Relaxed structures: NbMoN2

The Nb and Mo atoms of NbMoN2 were arranged in different patterns on the sites that they share. All patterns used one cell of 16 atoms with 8 of these sites, and the atoms and the lattice relaxed.

NbMoN2 (P-3m1), P-3m1 order with 25% unlike pairs, relaxed in PBE (Quantum ESPRESSO):
{"group": "P-3m1", "cell": {"a": 2.896, "c": 5.758}, "sites": [["Mo", "1b", 0, 0, 0.5], ["N", "2d", "1/3", "2/3", 0.255], ["Nb", "1a", 0, 0, 0]]}

NbMoN2 (P-3m1), P-3m1 order with 25% unlike pairs, relaxed in PBEsol (CP2K):
{"group": "P-3m1", "cell": {"a": 2.882, "c": 5.748}, "sites": [["Mo", "1b", 0, 0, 0.5], ["N", "2d", "1/3", "2/3", 0.2556], ["Nb", "1a", 0, 0, 0]]}

NbMoN2 (Pnnm), relaxed in PBE (Quantum ESPRESSO):
{"group": "Pnnm", "cell": {"a": 4.982, "b": 5.754, "c": 2.92}, "sites": [["Mo", "2a", 0, 0, 0], ["N", "4g", 0.1623, 0.2489, 0.5], ["Nb", "2c", 0, 0.5, 0]]}

NbMoN2 (Pnnm), relaxed in PBEsol (CP2K):
{"group": "Pnnm", "cell": {"a": 4.952, "b": 5.747, "c": 2.905}, "sites": [["Mo", "2a", 0, 0, 0], ["N", "4g", 0.1621, 0.2486, 0.5], ["Nb", "2c", 0, 0.5, 0]]}

NbMoN2 (P-3m1), P-3m1 order with 62% unlike pairs, relaxed in PBE (Quantum ESPRESSO):
{"group": "P-3m1", "cell": {"a": 5.796, "c": 5.754}, "sites": [["Mo", "1a", 0, 0, 0], ["Mo", "3f", 0, 0.5, 0.5], ["N", "2d", "1/3", "2/3", 0.2541], ["N", "6i", 0.1671, 0.3342, 0.7482], ["Nb", "1b", 0, 0, 0.5], ["Nb", "3e", 0, 0.5, 0]]}

NbMoN2 (P-3m1), P-3m1 order with 62% unlike pairs, relaxed in PBEsol (CP2K):
{"group": "P-3m1", "cell": {"a": 5.765, "c": 5.746}, "sites": [["Mo", "1b", 0, 0, 0.5], ["Mo", "3e", 0, 0.5, 0], ["N", "2d", "1/3", "2/3", 0.7548], ["N", "6i", 0.1671, 0.3342, 0.2479], ["Nb", "1a", 0, 0, 0], ["Nb", "3f", 0, 0.5, 0.5]]}

NbMoN2 (Pmma), relaxed in PBE (Quantum ESPRESSO):
{"group": "Pmma", "cell": {"a": 5.755, "b": 2.912, "c": 4.995}, "sites": [["Mo", "2d", 0, 0.5, 0.5], ["N", "2e", 0.25, 0, 0.6626], ["N", "2f", 0.25, 0.5, 0.1677], ["Nb", "2a", 0, 0, 0]]}

NbMoN2 (Pmma), relaxed in PBEsol (CP2K):
{"group": "Pmma", "cell": {"a": 5.747, "b": 2.897, "c": 4.966}, "sites": [["Mo", "2d", 0, 0.5, 0.5], ["N", "2e", 0.25, 0, 0.6615], ["N", "2f", 0.25, 0.5, 0.1682], ["Nb", "2a", 0, 0, 0]]}
